Relaxed structures: WN

In WN, every W atom was replaced by Ti, Mo or Ta. Each began in the structure of WN, and the atoms and the lattice relaxed within its symmetry.

TiN (P-6m2), spin-polarized, relaxed in PBE (GPAW):
{"group": "P-6m2", "cell": {"a": 2.904, "c": 2.705}, "sites": [["N", "1e", "2/3", "1/3", 0], ["Ti", "1b", 0, 0, 0.5]]}

TiN (P-6m2), held on the lattice of WN, spin-polarized, relaxed in PBE (GPAW):
{"group": "P-6m2", "cell": {"a": 2.866, "c": 2.9}, "sites": [["N", "1e", "2/3", "1/3", 0], ["Ti", "1b", 0, 0, 0.5]]}
